Crystal record: Cd4Mg6TeS3Se6 (Pm)

Cd4Mg6TeS3Se6 was derived from Cd2Zn3S2Se3 (R3m; itself made from ZnSe by substitution) by replacing 25% of the S by Te in an ordered pattern, then replacing Zn by Mg.

PBEsol: plane-wave DFT (VASP), gave the structure
HSE06: hybrid DFT (VASP), at the PBEsol geometry
MACE-MPA-0: machine-learned potential, relaxed for itself

Computing times, on virtual CPUs of a shared AMD EPYC server
Method | k-points | One run
PBEsol (VASP) | 7×4×2 | 3.7 min on 8 CPUs
r2SCAN (VASP) | 7×4×2 | 8.8 min on 8 CPUs
MGGAC (VASP) | 7×4×2 | 7.3 min on 8 CPUs
HSE06 (VASP) | 4×2×1 | 8.1 min on 16 CPUs
MACE-MPA-0 | n/a | under 1 s on 1 CPU
One run is the wall time to compute the 20-atom cell from scratch, at fixed geometry with those k-points, plus any analysis of its bands, orbitals and charges, which differs between methods.

Spin-orbit coupling is left out of the properties listed below, though the crystal holds Te. The formation energy's elemental references include the S8 molecule.

The crystal is monoclinic (Pm). Its primitive cell in extended XYZ format, in Å:
20
Lattice="4.2239 0 0 0 -7.3134 -0.0091 0 2.4161 -17.1453" pbc="T T T"
Te 2.112 1.182 -16.263
S 0 -2.435 -16.27
S 0 -0.05 -12.773
S 2.112 -3.625 -12.859
Mg 0 -7.104 -0.062
Mg 2.112 -1.438 -17.09
Mg 0 -0.033 -10.335
Mg 2.112 -3.639 -10.412
Mg 2.112 -6.097 -3.482
Mg 0 -2.466 -3.324
Se 0 -4.875 -9.611
Se 2.112 -1.239 -9.509
Se 2.112 -6.091 -6.036
Se 0 -2.467 -5.906
Se 0 0.02 -2.617
Se 2.112 -3.713 -2.517
Cd 2.112 1.21 -13.497
Cd 0 -2.446 -13.701
Cd 0 -4.861 -6.981
Cd 2.112 -1.254 -6.878

At 0 K, MACE-MPA-0 finds no imaginary vibration in a supercell of 40 atoms.

Method | Band gap (eV) | Formation energy (eV/atom) | Volume per atom (Å³) | Bulk modulus (GPa)
PBEsol | 1.15 | −0.942 | 26.49 | n/a
HSE06 | 2.19 | n/a | n/a | n/a
MACE-MPA-0 | n/a | −0.988 | 27.84 | 45

In PBEsol the gap is direct; the valence edge is mainly Te p; the conduction edge is mainly Cd s, Se s and S s.